Relaxed structures: YB2

In YB2, one Y atom in 8 was replaced by Sc or Zr. All runs used one cell of 24 atoms, in which the atoms and the lattice relaxed.

Sc substituting for Y in YB2 (P6/mmm), 1 in 8, relaxed in PBEsol (Quantum ESPRESSO):
{"group": "P6/mmm", "cell": {"a": 6.512, "c": 7.575}, "sites": [["B", "4h", "1/3", "2/3", 0.2478], ["B", "12o", 0.1647, 0.3293, 0.2463], ["Sc", "1a", 0, 0, 0], ["Y", "1b", 0, 0, 0.5], ["Y", "3f", 0, 0.5, 0], ["Y", "3g", 0, 0.5, 0.5]]}

Zr substituting for Y in YB2 (P6/mmm), 1 in 8, relaxed in r2SCAN (VASP):
{"group": "P6/mmm", "cell": {"a": 6.568, "c": 7.639}, "sites": [["B", "4h", "1/3", "2/3", 0.2479], ["B", "12o", 0.164, 0.3279, 0.2455], ["Y", "1b", 0, 0, 0.5], ["Y", "3f", 0, 0.5, 0], ["Y", "3g", 0, 0.5, 0.5], ["Zr", "1a", 0, 0, 0]]}

Zr substituting for Y in YB2 (P6/mmm), 1 in 8, relaxed in PBEsol (Quantum ESPRESSO):
{"group": "P6/mmm", "cell": {"a": 6.52, "c": 7.553}, "sites": [["B", "4h", "1/3", "2/3", 0.2478], ["B", "12o", 0.1644, 0.3287, 0.2453], ["Y", "1b", 0, 0, 0.5], ["Y", "3f", 0, 0.5, 0], ["Y", "3g", 0, 0.5, 0.5], ["Zr", "1a", 0, 0, 0]]}
